Crystal record: Cr2Ag5O6 (P-31m)

The starting structure is that of Ag5Pb2O6 (P31m), with Pb replaced by Cr.

Method
VASP relaxed the atoms and the lattice in PBE+U, with PBE PAW potentials (O, Cr_pv, Ag), a 520 eV cutoff, Gaussian smearing of 0.05 eV, U = 3.7 eV on Cr d and 5×5×4 k-points along the computed cell's own vectors. r2SCAN was run once at that geometry, with no U, from the same starting spins. Its potential for Cr has the 3p shell in the core. The spins are collinear and spin–orbit coupling is left out, so no moment has an orbital part. An atom's moment is the part within a sphere round it, so the atoms' moments needn't add up to the cell's. In a test, such moments on V to Ni lay typically 0.2 to 0.4 μB from measured ordered moments. In a test, a search of spin orders like the one below ended with antiparallel spins for three in four known antiferromagnets, and with parallel ones for seven in eight ferromagnets.

Computing times, on virtual CPUs of a shared Intel Xeon server
Method | k-points | Work | Runs | Total CPU time
PBE+U (VASP) | 5×5×4 | 1 cell of 13 atoms, relaxed | 8 | 2.2 h
r2SCAN (VASP) | 5×5×4 | 1 cell of 13 atoms, fixed geometry | 1 | 13 min
A total includes any relaxation, mostly from another method's geometry, and further runs for band edges, spin states, other properties or references, whose cells and meshes can differ.

In a metal, r2SCAN tends to overstate moments. The PBE+U formation energy is against the pure elements, each relaxed by the same method but with no U on Cr. It includes the fitted corrections of Wang et al. (2021) that the Materials Project uses: −0.687 eV for each O and −1.999 eV for each Cr. In a test on known compounds, such values lay typically 0.05 eV per atom from measured enthalpies, and over 0.18 in one case of ten. It doesn't show whether the crystal is stable against other compounds.

Structure
The crystal is trigonal (P-31m). Its 13-atom cell in JSON:
{"lattice_angstrom": [[5.5797, 0.0, 0.0], [-2.7899, 4.8322, 0.0], [0.0, 0.0, 6.253]], "species": ["O", "O", "O", "O", "O", "O", "Cr", "Cr", "Ag", "Ag", "Ag", "Ag", "Ag"], "fractional": [[0.0, 0.6077, 0.1917], [0.3923, 0.0, 0.8455], [0.6077, 0.0, 0.1917], [0.3923, 0.3923, 0.1917], [0.0, 0.3923, 0.8455], [0.6077, 0.6077, 0.8455], [0.3333, 0.6667, 0.0186], [0.6667, 0.3333, 0.0186], [0.5, 0.0, 0.5186], [0.0, 0.0, 0.2873], [0.5, 0.5, 0.5186], [0.0, 0.5, 0.5186], [0.0, 0.0, 0.7499]]}

Spin moments in μB, in the same order of atoms:
PBE+U: −0.12 −0.12 −0.12 −0.12 −0.12 −0.12 2.86 2.86 −0.01 −0.05 −0.01 −0.01 −0.05
r2SCAN: −0.08 −0.08 −0.08 −0.08 −0.08 −0.08 2.68 2.68 0.01 −0.02 0.01 0.01 −0.02

Results
Property | Method and value
Net spin moment of the 13-atom cell | PBE+U gives 5.01 μB, r2SCAN gives 5.00 μB
Formation energy | PBE+U gives −1.104 eV/atom
Volume | PBE+U gives 12.97 Å³ per atom

In PBE+U the state given has parallel spins, and no gap or one of under 0.1 eV. Its spins started with sizes of 4 μB on Cr. The crystal was first relaxed from a start with parallel spins, and two other patterns of signs were then tried at that geometry. The first state is the one given. The nearest other had antiparallel spins that cancel, and lay 9 meV per atom of Cr above it. So small a difference leaves the true order open. The relaxation kept the symmetry of the atoms and their starting spins. Any distortions of under 0.02 Å were then averaged out. The crystal started in the space group P31m and ended in P-31m.